Relaxed structures: La2Se3

In La2Se3, every La atom was replaced by Y or Lu. Each began in the structure of La2Se3, and the atoms and the lattice relaxed within its symmetry.

La2Se3 (R-3c), relaxed in SOGGA (VASP):
{"group": "R-3c", "cell": {"a": 7.564, "c": 19.326}, "sites": [["La", "12c", 0, 0, 0.1445], ["Se", "18e", 0, 0.2914, 0.25]]}

La2Se3 (R-3c), relaxed in AM05 (VASP):
{"group": "R-3c", "cell": {"a": 7.584, "c": 19.675}, "sites": [["La", "12c", 0, 0, 0.146], ["Se", "18e", 0, 0.2928, 0.75]]}

La2Se3 (R-3c), relaxed in r2SCAN+SOC (our DFT code):
{"group": "R-3c", "cell": {"a": 7.64, "c": 19.988}, "sites": [["La", "12c", 0, 0, 0.1465], ["Se", "18e", 0, 0.295, 0.25]]}

La2Se3 (R-3c), relaxed in B3PW91 (VASP):
{"group": "R-3c", "cell": {"a": 7.634, "c": 20.01}, "sites": [["La", "12c", 0, 0, 0.1466], ["Se", "18e", 0, 0.2947, 0.75]]}

Y2Se3 (R-3c), relaxed in SOGGA (VASP):
{"group": "R-3c", "cell": {"a": 7.091, "c": 19.112}, "sites": [["Se", "18e", 0, 0.3048, 0.25], ["Y", "12c", 0, 0, 0.1519]]}

Y2Se3 (R-3c), relaxed in AM05 (VASP):
{"group": "R-3c", "cell": {"a": 7.126, "c": 19.24}, "sites": [["Se", "18e", 0, 0.3046, 0.75], ["Y", "12c", 0, 0, 0.1522]]}

Y2Se3 (R-3c), relaxed in r2SCAN+SOC (our DFT code):
{"group": "R-3c", "cell": {"a": 7.176, "c": 19.419}, "sites": [["Se", "18e", 0, 0.305, 0.75], ["Y", "12c", 0, 0, 0.1518]]}

Y2Se3 (R-3c), relaxed in B3PW91 (VASP):
{"group": "R-3c", "cell": {"a": 7.181, "c": 19.382}, "sites": [["Se", "18e", 0, 0.304, 0.25], ["Y", "12c", 0, 0, 0.1516]]}

Lu2Se3 (R-3c), relaxed in AM05 (VASP):
{"group": "R-3c", "cell": {"a": 6.971, "c": 18.966}, "sites": [["Lu", "12c", 0, 0, 0.154], ["Se", "18e", 0, 0.3083, 0.25]]}

Lu2Se3 (R-3c), relaxed in r2SCAN+SOC (our DFT code):
{"group": "R-3c", "cell": {"a": 7.0, "c": 19.072}, "sites": [["Lu", "12c", 0, 0, 0.1535], ["Se", "18e", 0, 0.3084, 0.75]]}

Lu2Se3 (R-3c), relaxed in B3PW91 (VASP):
{"group": "R-3c", "cell": {"a": 7.059, "c": 19.137}, "sites": [["Lu", "12c", 0, 0, 0.1527], ["Se", "18e", 0, 0.3064, 0.25]]}

Y2Se3 (R-3c), held on the lattice of La2Se3, relaxed in r2SCAN (our DFT code):
{"group": "R-3c", "cell": {"a": 7.641, "c": 19.985}, "sites": [["Se", "18e", 0, 0.2971, 0.25], ["Y", "12c", 0, 0, 0.1532]]}

Y2Se3 (R-3c), held on the lattice of La2Se3, relaxed in PBEsol (our DFT code):
{"group": "R-3c", "cell": {"a": 7.577, "c": 19.501}, "sites": [["Se", "18e", 0, 0.2968, 0.25], ["Y", "12c", 0, 0, 0.1524]]}

Y2Se3 (R-3c), held on the lattice of La2Se3, relaxed in AM05 (VASP):
{"group": "R-3c", "cell": {"a": 7.584, "c": 19.675}, "sites": [["Se", "18e", 0, 0.2962, 0.75], ["Y", "12c", 0, 0, 0.1535]]}

Y2Se3 (R-3c), held on the lattice of La2Se3, relaxed in r2SCAN+SOC (our DFT code):
{"group": "R-3c", "cell": {"a": 7.64, "c": 19.989}, "sites": [["Se", "18e", 0, 0.2971, 0.25], ["Y", "12c", 0, 0, 0.1532]]}

Y2Se3 (R-3c), held on the lattice of La2Se3, relaxed in HSE06 (our DFT code):
{"group": "R-3c", "cell": {"a": 7.629, "c": 19.954}, "sites": [["Se", "18e", 0, 0.2961, 0.25], ["Y", "12c", 0, 0, 0.1534]]}

Y2Se3 (R-3c), held on the lattice of La2Se3, relaxed in B3PW91 (VASP):
{"group": "R-3c", "cell": {"a": 7.634, "c": 20.008}, "sites": [["Se", "18e", 0, 0.2962, 0.75], ["Y", "12c", 0, 0, 0.1535]]}
